Relaxed structures: RuCd2C6N6

In RuCd2C6N6, one Cd atom in 6 was replaced by Ga or Hg. All runs used one cell of 45 atoms, in which the atoms and the lattice relaxed.

Ga substituting for Cd in RuCd2C6N6 (P-31m), 1 in 6, spin-polarized, relaxed in HSE06:
{"group": "R32", "cell": {"a": 10.996, "c": 19.746}, "sites": [["C", "18f", 0.0794, 0.8342, 0.3962], ["C", "18f", 0.0813, 0.5835, 0.7279], ["C", "18f", 0.0825, 0.8329, 0.7286], ["Cd", "6c", 0, 0, 0.1664], ["Cd", "9e", 0, 0.3287, 0.5], ["Ga", "3b", 0, 0, 0.5], ["N", "18f", 0.0762, 0.2065, 0.7682], ["N", "18f", 0.0786, 0.2064, 0.1013], ["N", "18f", 0.0786, 0.195, 0.4379], ["Ru", "9d", 0, 0.6647, 0]]}

Ga substituting for Cd in RuCd2C6N6 (P-31m), 1 in 6, spin-polarized, relaxed in PBEsol:
{"group": "R32", "cell": {"a": 10.811, "c": 19.841}, "sites": [["C", "18f", 0.0779, 0.8348, 0.3963], ["C", "18f", 0.0813, 0.5833, 0.7276], ["C", "18f", 0.0828, 0.8339, 0.7282], ["Cd", "6c", 0, 0, 0.1665], ["Cd", "9e", 0, 0.3274, 0.5], ["Ga", "3b", 0, 0, 0.5], ["N", "18f", 0.0734, 0.2058, 0.7685], ["N", "18f", 0.077, 0.2055, 0.1017], ["N", "18f", 0.0785, 0.1903, 0.4397], ["Ru", "9d", 0, 0.664, 0]]}

Ga substituting for Cd in RuCd2C6N6 (P-31m), 1 in 6, spin-polarized, relaxed in r2SCAN:
{"group": "R32", "cell": {"a": 10.897, "c": 19.804}, "sites": [["C", "18f", 0.0787, 0.8359, 0.3964], ["C", "18f", 0.0817, 0.5828, 0.7275], ["C", "18f", 0.0833, 0.8347, 0.7282], ["Cd", "6c", 0, 0, 0.1665], ["Cd", "9e", 0, 0.3271, 0.5], ["Ga", "3b", 0, 0, 0.5], ["N", "18f", 0.0728, 0.2055, 0.7678], ["N", "18f", 0.0761, 0.2052, 0.1008], ["N", "18f", 0.0778, 0.1901, 0.4391], ["Ru", "9d", 0, 0.6641, 0]]}

Hg substituting for Cd in RuCd2C6N6 (P-31m), 1 in 6, relaxed in HSE06:
{"group": "R32", "cell": {"a": 11.114, "c": 19.764}, "sites": [["C", "18f", 0.0812, 0.5831, 0.0616], ["C", "18f", 0.082, 0.8312, 0.7285], ["C", "18f", 0.0823, 0.8316, 0.0617], ["Cd", "6c", 0, 0, 0.1663], ["Cd", "9e", 0, 0.3351, 0.5], ["Hg", "3b", 0, 0, 0.5], ["N", "18f", 0.0788, 0.2102, 0.4348], ["N", "18f", 0.0788, 0.2056, 0.1016], ["N", "18f", 0.0799, 0.2059, 0.7688], ["Ru", "9d", 0, 0.6665, 0]]}

Hg substituting for Cd in RuCd2C6N6 (P-31m), 1 in 6, relaxed in PBEsol:
{"group": "R32", "cell": {"a": 10.95, "c": 19.876}, "sites": [["C", "18f", 0.0812, 0.5829, 0.0614], ["C", "18f", 0.0821, 0.8314, 0.7284], ["C", "18f", 0.0824, 0.8319, 0.0615], ["Cd", "6c", 0, 0, 0.1664], ["Cd", "9e", 0, 0.3352, 0.5], ["Hg", "3b", 0, 0, 0.5], ["N", "18f", 0.0774, 0.2097, 0.4354], ["N", "18f", 0.0774, 0.2048, 0.1022], ["N", "18f", 0.0786, 0.2052, 0.7694], ["Ru", "9d", 0, 0.6665, 0]]}

Hg substituting for Cd in RuCd2C6N6 (P-31m), 1 in 6, relaxed in r2SCAN:
{"group": "R32", "cell": {"a": 11.043, "c": 19.833}, "sites": [["C", "18f", 0.0817, 0.5823, 0.0613], ["C", "18f", 0.0825, 0.8323, 0.7283], ["C", "18f", 0.083, 0.8329, 0.0614], ["Cd", "6c", 0, 0, 0.1663], ["Cd", "9e", 0, 0.3354, 0.5], ["Hg", "3b", 0, 0, 0.5], ["N", "18f", 0.0764, 0.2096, 0.4344], ["N", "18f", 0.0766, 0.2045, 0.1013], ["N", "18f", 0.0779, 0.2047, 0.7686], ["Ru", "9d", 0, 0.6665, 0]]}
